Relaxed structures: Co2Cu2Al

Films of Co2Cu2Al with (10-11) faces were cut to different thicknesses. Each has the bulk's composition, and bare surfaces. Indices refer to the conventional cell of the ordered crystal (R-3m). The in-plane lattice was held at the bulk's, and all atoms relaxed.

Co2Cu2Al (R-3m), relaxed in r2SCAN:
{"group": "R-3m", "cell": {"a": 2.558, "c": 29.827}, "sites": [["Al", "3b", 0, 0, 0.5], ["Co", "6c", 0, 0, 0.1022], ["Cu", "6c", 0, 0, 0.2992]]}

The (10-11) surface of Co2Cu2Al (R-3m), 4.4 Å film, spin-polarized, relaxed in PBEsol:
10
Lattice="2.5543 0 0 -1.2772 9.9324 0 0 0 16.9637" pbc="T T F"
Co 0 3.135 6.675
Cu 0 8.768 7.113
Al 1.277 5.138 7.189
Cu 0 0.861 7.697
Co 0 6.78 8.407
Co 1.277 2.824 8.557
Cu 1.277 8.742 9.267
Al 0 4.465 9.774
Cu 1.277 0.835 9.851
Co 1.277 6.468 10.289

The (10-11) surface of Co2Cu2Al (R-3m), 4.4 Å film, spin-polarized, relaxed in r2SCAN (doubtful):
10
Lattice="2.5579 0 0 -1.2789 9.9678 0 0 0 16.9637" pbc="T T F"
Co 0 3.064 6.618
Al 1.279 5.122 7.141
Cu 0 8.795 7.088
Cu 0 0.84 7.696
Co 0 6.805 8.405
Co 1.279 2.832 8.559
Cu 1.279 8.798 9.267
Al 0 4.515 9.823
Cu 1.279 0.842 9.876
Co 1.279 6.573 10.346

The (10-11) surface of Co2Cu2Al (R-3m), 6.6 Å film, spin-polarized, relaxed in PBEsol:
15
Lattice="2.5543 0 0 -1.2772 9.9324 0 0 0 19.1708" pbc="T T F"
Co 0 3.181 6.843
Al 1.277 5.228 7.046
Cu 0 8.829 7.077
Cu 0 0.896 7.79
Co 0 6.785 8.337
Co 1.277 2.824 8.752
Cu 1.277 8.719 9.173
Al 0 4.719 9.585
Cu 1.277 0.719 9.998
Co 1.277 6.615 10.419
Co 0 2.654 10.833
Cu 0 8.543 11.381
Cu 0 0.61 12.094
Al 1.277 4.211 12.125
Co 0 6.257 12.328

The (10-11) surface of Co2Cu2Al (R-3m), 6.6 Å film, spin-polarized, relaxed in r2SCAN (doubtful):
15
Lattice="2.5579 0 0 -1.2789 9.9678 0 0 0 19.1708" pbc="T T F"
Co 0 3.127 6.798
Al 1.279 5.22 7.005
Cu 0 8.88 7.025
Cu 0 0.886 7.788
Co 0 6.833 8.328
Co 1.279 2.816 8.755
Cu 1.279 8.773 9.14
Al 0 4.736 9.585
Cu 1.279 0.699 10.031
Co 1.279 6.656 10.415
Co 0 2.639 10.842
Cu 0 8.586 11.382
Cu 0 0.592 12.146
Al 1.279 4.252 12.166
Co 0 6.345 12.373

The (10-11) surface of Co2Cu2Al (R-3m), 8.8 Å film, spin-polarized, relaxed in PBEsol:
20
Lattice="2.5543 0 0 -1.2772 9.9324 0 0 0 21.3779" pbc="T T F"
Al 1.277 5.476 6.918
Co 0 3.415 7.063
Cu 0 8.916 7.078
Cu 0 0.987 7.81
Co 0 6.887 8.345
Co 1.277 2.794 8.902
Cu 1.277 8.798 9.173
Al 0 4.735 9.422
Cu 1.277 0.755 10.095
Co 1.277 6.561 10.37
Co 0 2.713 11.008
Cu 0 8.519 11.283
Al 1.277 4.539 11.956
Cu 0 0.476 12.205
Co 0 6.48 12.476
Co 1.277 2.387 13.033
Cu 1.277 8.287 13.568
Cu 1.277 0.358 14.3
Co 1.277 5.859 14.314
Al 0 3.798 14.46

The (10-11) surface of Co2Cu2Al (R-3m), 8.8 Å film, spin-polarized, relaxed in r2SCAN (doubtful):
20
Lattice="2.5579 0 0 -1.2789 9.9678 0 0 0 21.3779" pbc="T T F"
Co 0 3.245 6.915
Al 1.279 5.38 6.886
Cu 0 8.913 7.035
Cu 0 0.932 7.786
Co 0 6.874 8.336
Co 1.279 2.805 8.843
Cu 1.279 8.812 9.147
Al 0 4.744 9.422
Cu 1.279 0.727 10.071
Co 1.279 6.651 10.422
Co 0 2.656 10.956
Cu 0 8.58 11.307
Al 1.279 4.563 11.955
Cu 0 0.495 12.231
Co 0 6.502 12.535
Co 1.279 2.433 13.042
Cu 1.279 8.375 13.592
Cu 1.279 0.394 14.343
Al 0 3.927 14.492
Co 1.279 6.062 14.463
